Monoclinic HfNb5C5 from first principles

The starting structure is that of Nb6C5 (C2/m), with 1/6 of the Nb replaced by Hf in one ordered arrangement.

Structure relaxed by PBE in the program VASP. Relaxed separately: the machine-learned potential PET-OMat-S.

Computing times, on virtual CPUs of a shared server
Method | k-points | One run
PBE (VASP) | 7×7×6 | not given
SCAN (GPAW) | 7×7×6 | 4.7 min on 8 CPUs
PET-OMat-S | n/a | under 1 s on 1 CPU
One run is the wall time to compute the 11-atom cell from scratch, at fixed geometry with those k-points, plus any analysis of its bands, orbitals and charges, which differs between methods.

The density of states is a broadened average over interpolated bands, and can be 20% or more from the value at the Fermi level itself. The formation energy's elemental references include diamond-cubic C.

The crystal is monoclinic, Cm (No. 8), with a = 5.508 Å, b = 9.571 Å, c = 5.503 Å, β = 109.3°. Its sites are C 2a (0.498, 0, 0.501), 4b (0.497, 0.167, 0.997), 4b (0.002, 0.168, 0.503); Nb 2a (0.263, 0, 0.736), 4b (0.261, 0.177, 0.255), 4b (0.238, 0.323, 0.747); Hf 2a (0.742, 0, 0.259).

At 0 K, PET-OMat-S finds no imaginary vibration at the zone centre.

Formation energy (eV/atom): PBE gives −0.758, PET-OMat-S gives −0.666
Volume per atom (Å³): PBE gives 12.45, PET-OMat-S gives 12.60
Bulk modulus (GPa): PET-OMat-S gives 222
Density of states within 0.4 eV of E_F (states/eV per atom): PBE gives 0.29

It has no band gap in PBE, and the states at the Fermi level are mainly Nb d.